Relaxed structures: CaPdCd

Films of CaPdCd were cut with (001), (010) or (100) faces. Each has the bulk's composition, and bare surfaces. The in-plane lattice was held at the bulk's, and all atoms relaxed.

CaPdCd (Pnma), relaxed in r2SCAN+D3(BJ)-ATM:
{"group": "Pnma", "cell": {"a": 7.224, "b": 4.307, "c": 8.473}, "sites": [["Ca", "4c", 0.0328, 0.25, 0.8207], ["Cd", "4c", 0.144, 0.25, 0.4371], ["Pd", "4c", 0.238, 0.75, 0.628]]}

The (001) surface of CaPdCd (Pnma), 8.4 Å film, relaxed in r2SCAN:
12
Lattice="7.2745 0 0 0 4.3264 0 0 0 20.2497" pbc="T T F"
Ca 3.507 3.245 6.602
Pd 5.441 1.082 7.101
Cd 0.976 1.082 7.485
Cd 6.273 3.245 8.53
Pd 1.753 3.245 9.036
Ca 3.873 1.082 9.538
Ca 0.236 1.082 10.712
Pd 5.39 3.245 11.214
Cd 2.636 3.245 11.72
Cd 4.613 1.082 12.765
Pd 1.804 1.082 13.148
Ca 7.144 3.245 13.647

The (001) surface of CaPdCd (Pnma), 8.4 Å film, relaxed in PBEsol:
12
Lattice="7.1865 0 0 0 4.2868 0 0 0 20.2497" pbc="T T F"
Ca 3.463 3.215 6.64
Pd 5.361 1.072 7.105
Cd 0.951 1.072 7.525
Cd 6.201 3.215 8.533
Pd 1.747 3.215 9.055
Ca 3.836 1.072 9.543
Ca 0.243 1.072 10.707
Pd 5.341 3.215 11.195
Cd 2.608 3.215 11.717
Cd 4.544 1.072 12.725
Pd 1.768 1.072 13.144
Ca 7.056 3.215 13.61

The (001) surface of CaPdCd (Pnma), 8.4 Å film, relaxed in r2SCAN+D3(BJ)-ATM:
12
Lattice="7.2262 0 0 0 4.3073 0 0 0 20.2497" pbc="T T F"
Ca 3.473 3.23 6.601
Pd 5.403 1.077 7.094
Cd 0.972 1.077 7.488
Cd 6.232 3.23 8.529
Pd 1.747 3.23 9.049
Ca 3.852 1.077 9.537
Ca 0.238 1.077 10.713
Pd 5.36 3.23 11.201
Cd 2.619 3.23 11.72
Cd 4.585 1.077 12.762
Pd 1.79 1.077 13.156
Ca 7.086 3.23 13.649

The (010) surface of CaPdCd (Pnma), 8.6 Å film, relaxed in r2SCAN:
24
Lattice="8.5091 0 0 0 7.2745 0 0 0 19.4296" pbc="T T F"
Cd 7.955 2.667 6.43
Cd 4.808 6.304 6.43
Pd 5.399 1.733 6.625
Ca 2.887 3.364 6.605
Pd 7.365 5.37 6.625
Ca 1.367 7.001 6.605
Pd 1.101 1.903 8.527
Pd 3.153 5.54 8.527
Ca 6.949 0.249 8.672
Cd 3.736 1.043 8.67
Ca 5.814 3.886 8.672
Cd 0.519 4.68 8.67
Cd 7.99 2.594 10.76
Ca 2.695 3.388 10.757
Cd 4.773 6.232 10.76
Ca 1.56 7.026 10.757
Pd 5.356 1.734 10.903
Pd 7.408 5.371 10.903
Ca 7.142 0.273 12.825
Pd 1.145 1.904 12.804
Ca 5.622 3.91 12.825
Pd 3.11 5.541 12.804
Cd 3.701 0.97 12.999
Cd 0.554 4.608 12.999

The (010) surface of CaPdCd (Pnma), 8.6 Å film, relaxed in PBEsol:
24
Lattice="8.4439 0 0 0 7.1865 0 0 0 19.4296" pbc="T T F"
Cd 7.884 2.642 6.481
Cd 4.781 6.235 6.481
Pd 5.348 1.729 6.646
Ca 2.86 3.316 6.639
Pd 7.318 5.322 6.646
Ca 1.362 6.91 6.639
Pd 1.102 1.873 8.543
Pd 3.12 5.466 8.543
Ca 6.904 0.255 8.678
Cd 3.712 1.023 8.684
Ca 5.762 3.848 8.678
Cd 0.51 4.616 8.684
Cd 7.934 2.57 10.745
Cd 4.732 6.163 10.745
Ca 2.682 3.339 10.751
Ca 1.54 6.932 10.751
Pd 5.324 1.72 10.886
Pd 7.341 5.314 10.886
Ca 7.082 0.277 12.79
Pd 1.126 1.864 12.784
Ca 5.584 3.87 12.79
Pd 3.096 5.457 12.784
Cd 3.663 0.951 12.949
Cd 0.559 4.545 12.949

The (010) surface of CaPdCd (Pnma), 8.6 Å film, relaxed in r2SCAN+D3(BJ)-ATM:
24
Lattice="8.4699 0 0 0 7.2262 0 0 0 19.4296" pbc="T T F"
Cd 7.931 2.647 6.43
Cd 4.774 6.26 6.43
Pd 5.379 1.724 6.627
Ca 2.876 3.341 6.599
Pd 7.326 5.337 6.627
Ca 1.359 6.954 6.599
Pd 1.098 1.886 8.535
Pd 3.137 5.499 8.535
Ca 6.921 0.246 8.675
Cd 3.723 1.036 8.672
Ca 5.784 3.86 8.675
Cd 0.512 4.649 8.672
Cd 7.958 2.577 10.757
Ca 2.686 3.367 10.755
Cd 4.747 6.19 10.757
Ca 1.549 6.98 10.755
Pd 5.333 1.728 10.895
Pd 7.372 5.341 10.895
Ca 7.111 0.272 12.831
Pd 1.144 1.889 12.802
Ca 5.594 3.885 12.831
Pd 3.091 5.502 12.802
Cd 3.696 0.966 12.999
Cd 0.539 4.579 12.999

The (100) surface of CaPdCd (Pnma), 10.8 Å film, relaxed in r2SCAN:
18
Lattice="4.3264 0 0 0 8.5091 0 0 0 23.6092" pbc="T T F"
Pd 1.082 3.261 6.67
Cd 3.245 4.853 7.073
Ca 3.245 1.651 7.906
Ca 1.082 6.88 8.492
Cd 1.082 3.695 9.322
Pd 3.245 5.374 9.87
Pd 1.082 1.018 9.994
Cd 3.245 7.976 10.783
Ca 3.245 2.715 11.591
Ca 1.082 5.794 12.019
Cd 1.082 0.533 12.826
Pd 3.245 7.491 13.615
Pd 1.082 3.135 13.739
Cd 3.245 4.814 14.287
Ca 3.245 1.629 15.117
Ca 1.082 6.858 15.703
Cd 1.082 3.656 16.536
Pd 3.245 5.248 16.939

The (100) surface of CaPdCd (Pnma), 10.8 Å film, relaxed in PBEsol:
18
Lattice="4.2868 0 0 0 8.4439 0 0 0 23.6092" pbc="T T F"
Pd 1.072 3.158 6.712
Cd 3.215 4.742 7.156
Ca 3.215 1.596 7.951
Ca 1.072 6.822 8.54
Cd 1.072 3.67 9.337
Pd 3.215 5.337 9.898
Pd 1.072 1.012 10.002
Cd 3.215 7.915 10.808
Ca 3.215 2.692 11.583
Ca 1.072 5.752 12.026
Cd 1.072 0.529 12.801
Pd 3.215 7.432 13.607
Pd 1.072 3.107 13.711
Cd 3.215 4.774 14.272
Ca 3.215 1.622 15.069
Ca 1.072 6.848 15.658
Cd 1.072 3.702 16.453
Pd 3.215 5.285 16.898

The (100) surface of CaPdCd (Pnma), 10.8 Å film, relaxed in r2SCAN+D3(BJ)-ATM:
18
Lattice="4.3073 0 0 0 8.4699 0 0 0 23.6092" pbc="T T F"
Pd 1.077 3.237 6.684
Cd 3.23 4.837 7.092
Ca 3.23 1.635 7.918
Ca 1.077 6.855 8.505
Cd 1.077 3.68 9.332
Pd 3.23 5.349 9.887
Pd 1.077 1.016 9.999
Cd 3.23 7.942 10.792
Ca 3.23 2.704 11.589
Ca 1.077 5.766 12.02
Cd 1.077 0.528 12.818
Pd 3.23 7.454 13.611
Pd 1.077 3.121 13.722
Cd 3.23 4.789 14.277
Ca 3.23 1.615 15.104
Ca 1.077 6.835 15.691
Cd 1.077 3.633 16.517
Pd 3.23 5.233 16.925
